Relaxed structures: Ga2Al3P5

In Ga2Al3P5, a fraction x of the Al atoms was replaced by B. Every composition used one cell of 10 atoms with 3 of these sites, and the atoms and the lattice relaxed.

Ga2Al3P5 (Cm), relaxed in LDA (GPAW):
{"group": "Cm", "cell": {"a": 12.751, "b": 3.848, "c": 9.414, "beta": 119.56}, "sites": [["Al", "2a", 0.0999, 0.5, 0.3998], ["Al", "2a", 0.1999, 0, 0.7998], ["Al", "2a", 0.4002, 0, 0.5998], ["Ga", "2a", 0.2999, 0.5, 0.2], ["Ga", "2a", 0.5, 0.5, 0.0002], ["P", "2a", 0.0005, 0, 0.2508], ["P", "2a", 0.1001, 0.5, 0.6501], ["P", "2a", 0.1999, 0, 0.0494], ["P", "2a", 0.3001, 0.5, 0.4508], ["P", "2a", 0.3995, 0, 0.8492]]}

Ga2Al2BP5 (Cm), relaxed in PBEsol (VASP):
{"group": "Cm", "cell": {"a": 12.337, "b": 3.697, "c": 9.16, "beta": 118.85}, "sites": [["Al", "2a", 0.1073, 0.5, 0.4074], ["Al", "2a", 0.3029, 0.5, 0.216], ["B", "2a", 0.4, 0, 0.5979], ["Ga", "2a", 0.194, 0, 0.7917], ["Ga", "2a", 0.4924, 0.5, 0.9805], ["P", "2a", 0.0932, 0.5, 0.1425], ["P", "2a", 0.226, 0, 0.557], ["P", "2a", 0.2952, 0.5, 0.9545], ["P", "2a", 0.4071, 0, 0.3854], ["P", "2a", 0.4819, 0.5, 0.7172]]}

Ga2Al2BP5 (Cm), relaxed in LDA (GPAW):
{"group": "Cm", "cell": {"a": 12.29, "b": 3.682, "c": 9.128, "beta": 118.85}, "sites": [["Al", "2a", 0.1966, 0, 0.7832], ["Al", "2a", 0.3927, 0, 0.5923], ["B", "2a", 0.1005, 0.5, 0.4031], ["Ga", "2a", 0.0073, 0, 0.0196], ["Ga", "2a", 0.3063, 0.5, 0.2088], ["P", "2a", 0.0193, 0, 0.2846], ["P", "2a", 0.0927, 0.5, 0.6146], ["P", "2a", 0.2048, 0, 0.044], ["P", "2a", 0.2741, 0.5, 0.4441], ["P", "2a", 0.4056, 0, 0.8557]]}

Ga2AlB2P5 (Cm), relaxed in PBEsol (VASP):
{"group": "Cm", "cell": {"a": 11.996, "b": 3.547, "c": 8.783, "beta": 119.03}, "sites": [["Al", "2a", 0.4019, 0, 0.6002], ["B", "2a", 0.1075, 0.5, 0.4202], ["B", "2a", 0.198, 0, 0.7857], ["Ga", "2a", 0.0005, 0, 0.0139], ["Ga", "2a", 0.3009, 0.5, 0.188], ["P", "2a", 0.0228, 0, 0.2948], ["P", "2a", 0.1167, 0.5, 0.6526], ["P", "2a", 0.194, 0, 0.0079], ["P", "2a", 0.2779, 0.5, 0.4363], ["P", "2a", 0.3799, 0, 0.8504]]}

Ga2B3P5 (Cm), relaxed in PBEsol (VASP):
{"group": "Cm", "cell": {"a": 11.319, "b": 3.418, "c": 8.528, "beta": 118.26}, "sites": [["B", "2a", 0.1132, 0.5, 0.428], ["B", "2a", 0.1867, 0, 0.7743], ["B", "2a", 0.3986, 0, 0.6011], ["Ga", "2a", 0.3059, 0.5, 0.2038], ["Ga", "2a", 0.4946, 0.5, 0.9996], ["P", "2a", 0.0326, 0, 0.2934], ["P", "2a", 0.0917, 0.5, 0.6467], ["P", "2a", 0.2004, 0, 0.0118], ["P", "2a", 0.3026, 0.5, 0.4748], ["P", "2a", 0.3736, 0, 0.8165]]}

Ga2B3P5 (Cm), relaxed in LDA (GPAW):
{"group": "Cm", "cell": {"a": 11.269, "b": 3.403, "c": 8.508, "beta": 118.16}, "sites": [["B", "2a", 0.1138, 0.5, 0.4292], ["B", "2a", 0.186, 0, 0.7729], ["B", "2a", 0.3986, 0, 0.6011], ["Ga", "2a", 0.3061, 0.5, 0.2041], ["Ga", "2a", 0.4944, 0.5, 0.0002], ["P", "2a", 0.0343, 0, 0.2957], ["P", "2a", 0.0913, 0.5, 0.6464], ["P", "2a", 0.2004, 0, 0.0095], ["P", "2a", 0.3028, 0.5, 0.4761], ["P", "2a", 0.3724, 0, 0.8147]]}
